Relaxed structures: Zr4Co7Ge3Si3

One point defect at a time was put into Zr4Co7Ge3Si3: Co vacancy (6-fold site); Co vacancy (12-fold site); Zr vacancy (13-fold site). The perfect cell has 34 atoms. Its lattice was held, and the atoms relaxed.

Zr4Co7Ge3Si3 (R3m), relaxed in r2SCAN:
{"group": "R3m", "cell": {"a": 10.969, "c": 6.73}, "sites": [["Co", "3a", 0, 0, 0.9694], ["Co", "18c", 0.0002, 0.2501, 0.503], ["Ge", "9b", 0.1044, 0.2088, 0.2143], ["Si", "9b", 0.2221, 0.4442, 0.4488], ["Zr", "3a", 0, 0, 0.5228], ["Zr", "9b", 0.0057, 0.5029, 0.5003]]}

Zr4Co7Ge3Si3 (R3m), relaxed in PBEsol:
{"group": "R3m", "cell": {"a": 10.911, "c": 6.695}, "sites": [["Co", "3a", 0, 0, 0.9706], ["Co", "18c", 0.0833, 0.4166, 0.1694], ["Ge", "9b", 0.1037, 0.2073, 0.2131], ["Si", "9b", 0.2215, 0.1108, 0.7835], ["Zr", "3a", 0, 0, 0.5223], ["Zr", "9b", 0.0056, 0.5028, 0.5003]]}

A neutral Co vacancy (6-fold site) in Zr4Co7Ge3Si3 (R3m), 34-atom cell, relaxed in r2SCAN:
{"group": "R3m", "cell": {"a": 10.969, "c": 13.46}, "sites": [["Co", "3a", 0, 0, 0.4868], ["Co", "18c", 0.0005, 0.2508, 0.7518], ["Co", "18c", 0.0838, 0.4169, 0.9181], ["Ge", "9b", 0.2091, 0.1045, 0.1076], ["Ge", "9b", 0.2095, 0.1047, 0.6078], ["Si", "9b", 0.1052, 0.5526, 0.5552], ["Si", "9b", 0.1109, 0.5555, 0.0579], ["Zr", "3a", 0, 0, 0.2599], ["Zr", "3a", 0, 0, 0.7619], ["Zr", "9b", 0.1689, 0.3377, 0.0834], ["Zr", "9b", 0.1698, 0.3396, 0.5838]]}

A neutral Co vacancy (6-fold site) in Zr4Co7Ge3Si3 (R3m), 34-atom cell, relaxed in PBEsol:
{"group": "R3m", "cell": {"a": 10.911, "c": 13.389}, "sites": [["Co", "3a", 0, 0, 0.4871], ["Co", "18c", 0.0008, 0.2509, 0.7518], ["Co", "18c", 0.0838, 0.417, 0.9179], ["Ge", "9b", 0.2067, 0.1033, 0.1064], ["Ge", "9b", 0.2084, 0.1042, 0.6073], ["Si", "9b", 0.1076, 0.5538, 0.5566], ["Si", "9b", 0.1107, 0.2214, 0.3918], ["Zr", "3a", 0, 0, 0.2598], ["Zr", "3a", 0, 0, 0.7609], ["Zr", "9b", 0.1691, 0.3382, 0.0836], ["Zr", "9b", 0.1693, 0.3385, 0.5836]]}

A neutral Co vacancy (12-fold site) in Zr4Co7Ge3Si3 (R3m), 34-atom cell, relaxed in r2SCAN:
33
Lattice="0 6.3328 4.4867 5.4844 3.1664 -4.4867 -5.4844 3.1664 -4.4867" pbc="T T T"
Co -0.003 6.356 -8.753
Zr -0.015 6.356 -5.759
Ge -1.719 7.37 -3.751
Ge 0.014 4.358 -3.689
Ge 1.722 7.334 -3.691
Zr -2.776 4.727 -3.368
Zr -0.02 9.548 -3.392
Zr 2.806 4.739 -3.329
Co -0.006 6.328 -2.034
Ge 5.453 7.452 -1.445
Ge 3.755 10.481 -1.424
Co -4.08 5.548 -1.163
Co 2.709 3.144 -1.125
Co -2.736 3.17 -1.146
Zr 0.001 3.221 -1.13
Zr -2.686 7.884 -1.13
Zr 2.718 7.854 -1.122
Co -1.38 10.281 -1.133
Co 1.368 10.295 -1.136
Si -1.811 5.284 -0.793
Si 1.871 5.274 -0.772
Si 0.018 8.448 -0.79
Zr -0.002 6.333 0.969
Co -1.351 3.968 1.073
Co 1.378 3.961 1.105
Co -2.735 6.34 1.093
Co 2.71 6.326 1.13
Co -1.373 8.705 1.101
Co 1.367 8.704 1.106
Si 0 2.133 1.484
Si -3.672 8.44 1.471
Si 3.644 8.438 1.478
Ge 1.688 7.306 3.067

A neutral Co vacancy (12-fold site) in Zr4Co7Ge3Si3 (R3m), 34-atom cell, relaxed in PBEsol:
33
Lattice="0 6.2996 4.4631 5.4556 3.1498 -4.4631 -5.4556 3.1498 -4.4631" pbc="T T T"
Co -0.007 6.313 -8.717
Zr -0.016 6.324 -5.724
Ge 0.013 4.349 -3.661
Ge -1.698 7.326 -3.726
Ge 1.701 7.287 -3.662
Zr -2.763 4.703 -3.35
Zr -0.018 9.495 -3.372
Zr 2.791 4.714 -3.313
Co 0 6.298 -2.034
Ge 5.425 7.428 -1.429
Co -4.061 5.52 -1.152
Co 2.696 3.124 -1.12
Co -2.724 3.15 -1.139
Zr 0.001 3.203 -1.122
Zr -2.674 7.844 -1.125
Zr 2.702 7.816 -1.116
Co -1.372 10.23 -1.127
Co 1.363 10.242 -1.129
Si -1.793 5.261 -0.798
Si 1.859 5.25 -0.776
Si 0.017 8.394 -0.794
Zr -0.001 6.3 0.967
Co 1.371 3.941 1.101
Co -1.348 3.951 1.07
Co -2.722 6.304 1.09
Co 2.697 6.292 1.125
Co -1.365 8.661 1.097
Co 1.359 8.661 1.1
Si -0.005 2.113 1.474
Si -3.661 8.401 1.454
Si 3.635 8.398 1.459
Ge -1.707 7.27 3.054
Ge 1.668 7.26 3.057

A neutral Zr vacancy (13-fold site) in Zr4Co7Ge3Si3 (R3m), 34-atom cell, relaxed in r2SCAN:
{"group": "R3m", "cell": {"a": 10.969, "c": 13.46}, "sites": [["Co", "3a", 0, 0, 0.4827], ["Co", "3a", 0, 0, 0.9956], ["Co", "18c", 0.0811, 0.4132, 0.9178], ["Co", "18c", 0.0832, 0.4163, 0.4181], ["Ge", "9b", 0.1976, 0.0988, 0.6123], ["Ge", "9b", 0.2109, 0.1055, 0.109], ["Si", "9b", 0.1025, 0.2049, 0.8855], ["Si", "9b", 0.11, 0.555, 0.0553], ["Zr", "3a", 0, 0, 0.2601], ["Zr", "9b", 0.1687, 0.3375, 0.5832], ["Zr", "9b", 0.1691, 0.3382, 0.083]]}

A neutral Zr vacancy (13-fold site) in Zr4Co7Ge3Si3 (R3m), 34-atom cell, relaxed in PBEsol:
{"group": "R3m", "cell": {"a": 10.911, "c": 13.389}, "sites": [["Co", "3a", 0, 0, 0.4826], ["Co", "3a", 0, 0, 0.9966], ["Co", "18c", 0.0808, 0.413, 0.9178], ["Co", "18c", 0.0837, 0.4169, 0.418], ["Ge", "9b", 0.1959, 0.0979, 0.6117], ["Ge", "9b", 0.2103, 0.1052, 0.1087], ["Si", "9b", 0.1016, 0.2031, 0.8862], ["Si", "9b", 0.111, 0.5555, 0.0558], ["Zr", "3a", 0, 0, 0.2594], ["Zr", "9b", 0.1686, 0.3373, 0.5833], ["Zr", "9b", 0.1689, 0.3378, 0.083]]}
